Monoclinic Au9Sn from first principles

The starting structure is a calculated one, made by putting other elements into a structure from the Materials Project or the Crystallography Open Database and relaxing it with the learned potential PET-OMat.

Structure relaxed by r2SCAN in our DFT code. Relaxed separately: PBEsol (our DFT code) and the machine-learned potential PET-OMat-S.

Computing times, on virtual CPUs of a shared Intel Xeon server
Method | k-points | One run
r2SCAN (our DFT code) | 9×9×4 | 2.7 min on 2 CPUs
r2SCAN (VASP) | 9×9×4 | not given
PBEsol (our DFT code) | 9×9×4 | 1.8 min on 2 CPUs
HSE06 (our DFT code) | 9×9×4 | 1.8 min on 12 CPUs
PET-OMat-S | n/a | under 1 s on 1 CPU
One run is the wall time to compute the 10-atom cell from scratch, at fixed geometry with those k-points, plus any analysis of its bands, orbitals and charges, which differs between methods.

The density of states is a broadened average over interpolated bands, and can be 20% or more from the value at the Fermi level itself.

The crystal is monoclinic (C2/m). Its primitive cell in extended XYZ format, in Å:
10
Lattice="4.7071 -2.0956 0.0945 4.7071 2.0956 0.0945 0.0776 0 9.1699" pbc="T T T"
Sn 4.746 0 4.679
Au 0 0 0
Au 0.971 0 2.712
Au 8.521 0 6.647
Au 1.941 0 5.563
Au 7.551 0 3.796
Au 2.871 0 8.326
Au 6.621 0 1.033
Au 3.786 0 1.874
Au 5.706 0 7.485

Property | r2SCAN | PBEsol | PET-OMat-S
Formation energy (eV/atom) | 0.004 | −0.024 | −0.031
Volume per atom (Å³) | 18.09 | 17.57 | 18.56
Bulk modulus (GPa) | n/a | 154 | 116
Density of states at E_F (states/eV per atom) | 0.29 | 0.30 | n/a
Shear modulus (GPa) | n/a | 17 | 6
Debye temperature from elasticity (K) | n/a | 127 | 77
Highest phonon at Γ (cm⁻¹) | n/a | 138 | 126

It has no band gap in r2SCAN, and the states at the Fermi level are mainly Au s and Au d. It has none in HSE06 either.

At 0 K, PBEsol finds no imaginary vibration at the zone centre.